Pb2CdTe3 (Immm)

Pb2CdTe3 was built from Pb2ZnTe3 (Immm; itself made from PbTe by substitution) by replacing Zn by Cd.

How was it computed?
Structure relaxed by PBE in the program VASP. Relaxed separately: the machine-learned potential PET-OMat-S.

Computing times, on virtual CPUs of a shared server
Method | k-points | One run
PBE (VASP) | 8×8×8 | 4 min on 1 CPU
PET-OMat-S | n/a | under 1 s on 1 CPU
One run is the wall time to compute the 6-atom cell from scratch, at fixed geometry with those k-points, plus any analysis of its bands, orbitals and charges, which differs between methods.

Where are the atoms?
The crystal is orthorhombic (Immm). Its primitive cell in POSCAR format:
Pb2CdTe3
1.0
-4.5323 0 0
0 6.4958 0
2.2661 -3.2479 -6.7649
Cd Te Pb
1 3 2
Direct
0.5 0 0
0.8471 0.8471 0.6943
0.1529 0.1529 0.3057
0.5 0.5 0
0.8318 0.3318 0.6636
0.1682 0.6682 0.3364

Cd has 6 Te at 3.07 to 3.25 Å.

What is known of its stability?
At 0 K, PET-OMat-S finds it unstable, with imaginary vibration at the zone centre (down to 46i cm⁻¹).

What does the calculation predict?
Property | Method and value
Formation energy (eV/atom) | PBE gives −0.357, PET-OMat-S gives −0.363
Volume per atom (Å³) | PBE gives 33.19, PET-OMat-S gives 33.25
Bulk modulus (GPa) | PET-OMat-S gives 39

It has no band gap in PBE.